Relaxed structures: Co3NiSi4

Biaxial strain was applied to Co3NiSi4 in the (0001) plane. Positive strain is tensile. Indices refer to the conventional cell of the ordered crystal (R3). On the cubic axes of the simpler crystal in which Co and Ni aren't told apart, (0001) is of the type {111}. The atoms and the rest of the lattice relaxed, so that the only stress is the imposed one.

Co3NiSi4 (R3), -1% biaxial strain in the (0001) plane, relaxed in PBEsol (VASP):
{"group": "R3", "cell": {"a": 6.153, "c": 7.71}, "sites": [["Co", "9b", 0.0956, 0.6955, 0.5502], ["Ni", "3a", 0, 0, 0.3519], ["Si", "3a", 0, 0, 0.658], ["Si", "9b", 0.0391, 0.2701, 0.1131]]}

Co3NiSi4 (R3), -2% biaxial strain in the (0001) plane, relaxed in PBEsol (VASP):
{"group": "R3", "cell": {"a": 6.091, "c": 7.774}, "sites": [["Co", "9b", 0.0965, 0.6959, 0.5507], ["Ni", "3a", 0, 0, 0.3514], ["Si", "3a", 0, 0, 0.6575], ["Si", "9b", 0.0391, 0.2698, 0.113]]}

Co3NiSi4 (R3), -3% biaxial strain in the (0001) plane, relaxed in PBEsol (VASP):
{"group": "R3", "cell": {"a": 6.029, "c": 7.847}, "sites": [["Co", "9b", 0.0974, 0.6964, 0.5512], ["Ni", "3a", 0, 0, 0.3507], ["Si", "3a", 0, 0, 0.6573], ["Si", "9b", 0.0391, 0.2695, 0.1128]]}

Co3NiSi4 (R3), -3% biaxial strain in the (0001) plane, other dimensions held, relaxed in PBEsol (VASP):
{"group": "R3", "cell": {"a": 6.029, "c": 7.649}, "sites": [["Co", "9b", 0.0969, 0.6969, 0.5508], ["Ni", "3a", 0, 0, 0.3508], ["Si", "3a", 0, 0, 0.6571], ["Si", "9b", 0.0386, 0.2696, 0.1132]]}
